Relaxed structures: SnPt3S6Se2

In SnPt3S6Se2, every Sn atom was replaced by Ti, Nb or Hf. Each began in the structure of SnPt3S6Se2, and the atoms and the lattice relaxed within its symmetry.

SnPt3S6Se2 (P3m1), relaxed in r2SCAN+D3(BJ) (our DFT code):
{"group": "P3m1", "cell": {"a": 3.617, "c": 21.575}, "sites": [["Pt", "1a", 0, 0, 0.0076], ["Pt", "1a", 0, 0, 0.2508], ["Pt", "1a", 0, 0, 0.4939], ["S", "1b", "1/3", "2/3", 0.0625], ["S", "1b", "1/3", "2/3", 0.3069], ["S", "1b", "1/3", "2/3", 0.5503], ["S", "1b", "1/3", "2/3", 0.82], ["S", "1c", "2/3", "1/3", 0.6831], ["S", "1c", "2/3", "1/3", 0.9523], ["Se", "1c", "2/3", "1/3", 0.1889], ["Se", "1c", "2/3", "1/3", 0.4322], ["Sn", "1a", 0, 0, 0.7513]]}

SnPt3S6Se2 (P3m1), relaxed in rVV10 (our DFT code):
{"group": "P3m1", "cell": {"a": 3.701, "c": 21.153}, "sites": [["Pt", "1a", 0, 0, 0.0069], ["Pt", "1a", 0, 0, 0.2509], ["Pt", "1a", 0, 0, 0.4948], ["S", "1b", "1/3", "2/3", 0.0637], ["S", "1b", "1/3", "2/3", 0.3091], ["S", "1b", "1/3", "2/3", 0.553], ["S", "1b", "1/3", "2/3", 0.8227], ["S", "1c", "2/3", "1/3", 0.6804], ["S", "1c", "2/3", "1/3", 0.9497], ["Se", "1c", "2/3", "1/3", 0.1867], ["Se", "1c", "2/3", "1/3", 0.4309], ["Sn", "1a", 0, 0, 0.7512]]}

SnPt3S6Se2 (P3m1), relaxed in optPBE-vdW (VASP):
{"group": "P3m1", "cell": {"a": 3.673, "c": 22.215}, "sites": [["Pt", "1a", 0, 0, 0.0062], ["Pt", "1a", 0, 0, 0.2508], ["Pt", "1a", 0, 0, 0.4954], ["S", "1b", "1/3", "2/3", 0.0603], ["S", "1b", "1/3", "2/3", 0.3061], ["S", "1b", "1/3", "2/3", 0.5508], ["S", "1b", "1/3", "2/3", 0.8194], ["S", "1c", "2/3", "1/3", 0.6839], ["S", "1c", "2/3", "1/3", 0.9518], ["Se", "1c", "2/3", "1/3", 0.1896], ["Se", "1c", "2/3", "1/3", 0.4344], ["Sn", "1a", 0, 0, 0.7514]]}

SnPt3S6Se2 (P3m1), relaxed in HSE06+D3(BJ) (our DFT code):
{"group": "P3m1", "cell": {"a": 3.596, "c": 20.137}, "sites": [["Pt", "1a", 0, 0, 0.012], ["Pt", "1a", 0, 0, 0.2511], ["Pt", "1a", 0, 0, 0.4897], ["S", "1b", "1/3", "2/3", 0.0696], ["S", "1b", "1/3", "2/3", 0.31], ["S", "1b", "1/3", "2/3", 0.549], ["S", "1b", "1/3", "2/3", 0.824], ["S", "1c", "2/3", "1/3", 0.679], ["S", "1c", "2/3", "1/3", 0.9536], ["Se", "1c", "2/3", "1/3", 0.1859], ["Se", "1c", "2/3", "1/3", 0.4249], ["Sn", "1a", 0, 0, 0.7511]]}

TiPt3S6Se2 (P3m1), relaxed in r2SCAN+D3(BJ) (our DFT code):
{"group": "P3m1", "cell": {"a": 3.558, "c": 21.562}, "sites": [["Pt", "1a", 0, 0, 0.2515], ["Pt", "1a", 0, 0, 0.5024], ["Pt", "1a", 0, 0, 0.9989], ["S", "1b", "1/3", "2/3", 0.0555], ["S", "1b", "1/3", "2/3", 0.309], ["S", "1b", "1/3", "2/3", 0.56], ["S", "1b", "1/3", "2/3", 0.8137], ["S", "1c", "2/3", "1/3", 0.6892], ["S", "1c", "2/3", "1/3", 0.9422], ["Se", "1c", "2/3", "1/3", 0.1878], ["Se", "1c", "2/3", "1/3", 0.4389], ["Ti", "1a", 0, 0, 0.7511]]}

TiPt3S6Se2 (P3m1), relaxed in rVV10 (our DFT code):
{"group": "P3m1", "cell": {"a": 3.632, "c": 21.263}, "sites": [["Pt", "1a", 0, 0, 0.2512], ["Pt", "1a", 0, 0, 0.5016], ["Pt", "1a", 0, 0, 0.9999], ["S", "1b", "1/3", "2/3", 0.0581], ["S", "1b", "1/3", "2/3", 0.3105], ["S", "1b", "1/3", "2/3", 0.561], ["S", "1b", "1/3", "2/3", 0.8151], ["S", "1c", "2/3", "1/3", 0.6884], ["S", "1c", "2/3", "1/3", 0.9415], ["Se", "1c", "2/3", "1/3", 0.1853], ["Se", "1c", "2/3", "1/3", 0.436], ["Ti", "1a", 0, 0, 0.7514]]}

TiPt3S6Se2 (P3m1), relaxed in HSE06+D3(BJ) (our DFT code):
{"group": "P3m1", "cell": {"a": 3.535, "c": 20.229}, "sites": [["Pt", "1a", 0, 0, 0.0042], ["Pt", "1a", 0, 0, 0.251], ["Pt", "1a", 0, 0, 0.4975], ["S", "1b", "1/3", "2/3", 0.0632], ["S", "1b", "1/3", "2/3", 0.3112], ["S", "1b", "1/3", "2/3", 0.5581], ["S", "1b", "1/3", "2/3", 0.8176], ["S", "1c", "2/3", "1/3", 0.6861], ["S", "1c", "2/3", "1/3", 0.9445], ["Se", "1c", "2/3", "1/3", 0.1842], ["Se", "1c", "2/3", "1/3", 0.4311], ["Ti", "1a", 0, 0, 0.7514]]}

NbPt3S6Se2 (P3m1), relaxed in rVV10 (our DFT code):
{"group": "P3m1", "cell": {"a": 3.619, "c": 21.611}, "sites": [["Nb", "1a", 0, 0, 0.7514], ["Pt", "1a", 0, 0, 0.0017], ["Pt", "1a", 0, 0, 0.251], ["Pt", "1a", 0, 0, 0.5001], ["S", "1b", "1/3", "2/3", 0.0593], ["S", "1b", "1/3", "2/3", 0.3097], ["S", "1b", "1/3", "2/3", 0.5588], ["S", "1b", "1/3", "2/3", 0.8191], ["S", "1c", "2/3", "1/3", 0.684], ["S", "1c", "2/3", "1/3", 0.9439], ["Se", "1c", "2/3", "1/3", 0.1858], ["Se", "1c", "2/3", "1/3", 0.4351]]}

NbPt3S6Se2 (P3m1), relaxed in HSE06+D3(BJ) (our DFT code):
{"group": "P3m1", "cell": {"a": 3.517, "c": 20.467}, "sites": [["Nb", "1a", 0, 0, 0.7513], ["Pt", "1a", 0, 0, 0.0039], ["Pt", "1a", 0, 0, 0.2513], ["Pt", "1a", 0, 0, 0.4978], ["S", "1b", "1/3", "2/3", 0.0628], ["S", "1b", "1/3", "2/3", 0.3114], ["S", "1b", "1/3", "2/3", 0.5581], ["S", "1b", "1/3", "2/3", 0.822], ["S", "1c", "2/3", "1/3", 0.6808], ["S", "1c", "2/3", "1/3", 0.9445], ["Se", "1c", "2/3", "1/3", 0.1847], ["Se", "1c", "2/3", "1/3", 0.4315]]}

HfPt3S6Se2 (P3m1), relaxed in rVV10 (our DFT code):
{"group": "P3m1", "cell": {"a": 3.677, "c": 21.409}, "sites": [["Hf", "1a", 0, 0, 0.7516], ["Pt", "1a", 0, 0, 0.0067], ["Pt", "1a", 0, 0, 0.2508], ["Pt", "1a", 0, 0, 0.4947], ["S", "1b", "1/3", "2/3", 0.0634], ["S", "1b", "1/3", "2/3", 0.3088], ["S", "1b", "1/3", "2/3", 0.5527], ["S", "1b", "1/3", "2/3", 0.8198], ["S", "1c", "2/3", "1/3", 0.6842], ["S", "1c", "2/3", "1/3", 0.9497], ["Se", "1c", "2/3", "1/3", 0.1867], ["Se", "1c", "2/3", "1/3", 0.4309]]}

HfPt3S6Se2 (P3m1), relaxed in optPBE-vdW (VASP):
{"group": "P3m1", "cell": {"a": 3.653, "c": 22.352}, "sites": [["Hf", "1a", 0, 0, 0.7516], ["Pt", "1a", 0, 0, 0.0047], ["Pt", "1a", 0, 0, 0.2506], ["Pt", "1a", 0, 0, 0.4969], ["S", "1b", "1/3", "2/3", 0.0589], ["S", "1b", "1/3", "2/3", 0.306], ["S", "1b", "1/3", "2/3", 0.5523], ["S", "1b", "1/3", "2/3", 0.8169], ["S", "1c", "2/3", "1/3", 0.6869], ["S", "1c", "2/3", "1/3", 0.9502], ["Se", "1c", "2/3", "1/3", 0.1893], ["Se", "1c", "2/3", "1/3", 0.4357]]}

HfPt3S6Se2 (P3m1), relaxed in HSE06+D3(BJ) (our DFT code):
{"group": "P3m1", "cell": {"a": 3.585, "c": 20.248}, "sites": [["Hf", "1a", 0, 0, 0.7514], ["Pt", "1a", 0, 0, 0.0115], ["Pt", "1a", 0, 0, 0.2512], ["Pt", "1a", 0, 0, 0.4897], ["S", "1b", "1/3", "2/3", 0.0691], ["S", "1b", "1/3", "2/3", 0.3101], ["S", "1b", "1/3", "2/3", 0.5491], ["S", "1b", "1/3", "2/3", 0.8233], ["S", "1c", "2/3", "1/3", 0.6802], ["S", "1c", "2/3", "1/3", 0.9532], ["Se", "1c", "2/3", "1/3", 0.1861], ["Se", "1c", "2/3", "1/3", 0.425]]}
